Tetragonal ZnFeCoO4 from first principles

The starting structure is that of Zn2TiO4 (P4122), with Ti replaced by Fe, and the Zn on one of its sites replaced by Co.

Method
VASP relaxed the atoms and the lattice in PBE+U, with PBE PAW potentials (O, Fe_pv, Co, Zn), a 520 eV cutoff, Gaussian smearing of 0.05 eV, U = 5.3 eV on Fe d, U = 3.32 eV on Co d and 4×4×3 k-points along the computed cell's own vectors. r2SCAN was run once at that geometry, with no U, from the same starting spins. The spins are collinear and spin–orbit coupling is left out, so no moment has an orbital part. An atom's moment is the part within a sphere round it, so the atoms' moments needn't add up to the cell's. In a test, such moments on V to Ni lay typically 0.2 to 0.4 μB from measured ordered moments. In a test, a search of spin orders like the one below ended with antiparallel spins for three in four known antiferromagnets, and with parallel ones for seven in eight ferromagnets.

Computing times, on virtual CPUs of a shared server
Method | k-points | Work | Runs | Total CPU time
PBE+U (VASP) | 4×4×3 | 1 cell of 28 atoms, relaxed | 18 | 34 h
r2SCAN (VASP) | 4×4×3 | 1 cell of 28 atoms, fixed geometry | 1 | 3.1 h
A total includes any relaxation, mostly from another method's geometry, and further runs for band edges, spin states, other properties or references, whose cells and meshes can differ.

The PBE+U formation energy is against the pure elements, each relaxed by the same method but with no U on Fe or Co. It includes the fitted corrections of Wang et al. (2021) that the Materials Project uses: −0.687 eV for each O, −2.256 eV for each Fe and −1.638 eV for each Co. In a test on known compounds, such values lay typically 0.05 eV per atom from measured enthalpies, and over 0.18 in one case of ten. It doesn't show whether the crystal is stable against other compounds.

Structure
The crystal is tetragonal (P4122). Its 28-atom cell in extended XYZ format, in Å:
28
Lattice="5.9035 0 0 0 5.9035 0 0 0 8.3357" pbc="T T T"
O 5.784 4.491 2.233
O 1.413 5.784 4.317
O 4.491 0.119 0.149
O 5.784 1.413 1.934
O 0.119 4.491 6.102
O 0.119 1.413 6.401
O 4.491 5.784 4.018
O 1.413 0.119 8.186
O 3.126 1.422 2.029
O 4.481 3.126 4.113
O 1.422 2.778 8.28
O 3.126 4.481 2.139
O 2.778 1.422 6.307
O 2.778 4.481 6.197
O 1.422 3.126 4.223
O 4.481 2.778 0.055
Fe 2.952 1.429 0
Fe 4.474 2.952 2.084
Fe 1.429 2.952 6.252
Fe 2.952 4.474 4.168
Co 0 1.435 0
Co 4.468 0 2.084
Co 1.435 0 6.252
Co 0 4.468 4.168
Zn 1.462 1.462 3.126
Zn 4.442 1.462 5.21
Zn 1.462 4.442 1.042
Zn 4.442 4.442 7.294

Spin moments in μB, in the same order of atoms:
PBE+U: −0.08 0.08 0.08 −0.08 −0.08 −0.08 0.08 0.08 0.00 0.00 0.00 0.00 0.00 0.00 0.00 0.00 4.29 −4.29 −4.29 4.29 0.01 −0.01 −0.01 0.01 0.00 0.00 0.00 0.00
r2SCAN: −0.10 0.10 0.10 −0.10 −0.10 −0.10 0.10 0.10 0.00 0.00 0.00 0.00 0.00 0.00 0.00 0.00 4.12 −4.12 −4.12 4.12 0.02 −0.02 −0.02 0.02 0.00 0.00 0.00 0.00

Results
Property | Method and value
Net spin moment of the 28-atom cell | PBE+U gives 0.00 μB, r2SCAN gives 0.00 μB
Formation energy | PBE+U gives −1.625 eV/atom
Volume | PBE+U gives 10.38 Å³ per atom

In PBE+U the state given has antiparallel spins that cancel, and a gap at the computed k-points. Its spins started with sizes of 5 μB on Fe. The crystal was first relaxed from a start with parallel spins, and two other patterns of signs were then tried at that geometry. The lower lay 2 meV per atom of Fe below the first state, so it was relaxed in its turn and is the one given. The first had parallel spins, with a net moment of 20.00 μB for this cell. So small a difference leaves the true order open. The same was done from high starting moments on Co, which ended 62 meV per atom higher, with up to 3.1 μB on Co. The relaxation kept the symmetry of the atoms and their starting spins. Any distortions of under 0.02 Å were then averaged out.